TiTaVC2 (R3m)

This crystal was modelled from HfTaVC2 (R3m; itself made from Ta2VC2 by substitution) by replacing Hf by Ti.

VASP relaxed the cell in PBE, with PBE PAW potentials (C, Ti_sv, V_sv, Ta_pv), a 520 eV cutoff, Gaussian smearing of 0.1 eV. A copy was also relaxed with the machine-learned potential MACE-MPA-0.

Computing times, on virtual CPUs of a shared server
Method | k-points | One run
PBE (VASP) | 13×13×13 | 2.8 min on 1 CPU
r2SCAN (VASP) | 13×13×13 | 4.2 min on 2 CPUs
MACE-MPA-0 | n/a | under 1 s on 1 CPU
One run is the wall time to compute the 5-atom cell from scratch, at fixed geometry with those k-points, plus any analysis of its bands, orbitals and charges, which differs between methods.

The formation energy's elemental references include diamond-cubic C. The plasma energy is the unscreened one, from the bands' slopes on the Fermi surface, which was sampled on a fine grid of its own, and not on the k-mesh. It is not the plasmon's energy, which is shifted by transitions between bands. Among metals that have been measured, Drude fits to optical data mostly come within 10% of such values for simple and noble metals. They are up to about 40% lower for transition metals and their compounds, and lower still for strongly correlated ones. The mean over directions is a root mean square. Spin-orbit coupling can matter with Ta: in tests on metals with 5d elements, it lowered the plasma energy by 5% typically and 17% at most. The product ρλ of resistivity and mean free path follows from the Fermi surface alone, which was sampled on a fine grid of its own, and not on the k-mesh. It assumes one mean free path λ for all electrons, and gives neither ρ nor λ by itself. The smaller it is, the less resistivity a thin film's or wire's surfaces add. As a guide to real films it is rough: among metals that have been measured, fits to resistivity against thickness match it for some, and are larger for most, at times tenfold. The mean over directions is a harmonic one. Spin-orbit coupling can matter with Ta: in tests on W and Pt, it raised ρλ by 10 to 25%.

The crystal is trigonal (R3m). Its primitive cell in extended XYZ format, in Å:
5
Lattice="-3.0616 0 0 1.5308 -2.6514 0 1.5308 0.8838 7.1985" pbc="T T T"
C 1.531 -0.884 5.985
C -1.531 -0.884 1.178
V 0 -1.768 7.191
Ti 0 0 4.861
Ta 0 -1.768 2.38

Property | PBE | MACE-MPA-0
Formation energy (eV/atom) | −0.628 | −0.599
Volume per atom (Å³) | 11.69 | 11.68
Drude plasma energy (mean over directions), in eV | 2.53 | n/a
Resistivity times mean free path, ρλ (mean over directions), in 10⁻¹⁶ Ω m² | 20.0 | n/a

It has no band gap in PBE, and the states at the Fermi level are mainly Ti d, V d and Ta d.

At 0 K, MACE-MPA-0 finds no imaginary vibration in a supercell of 80 atoms.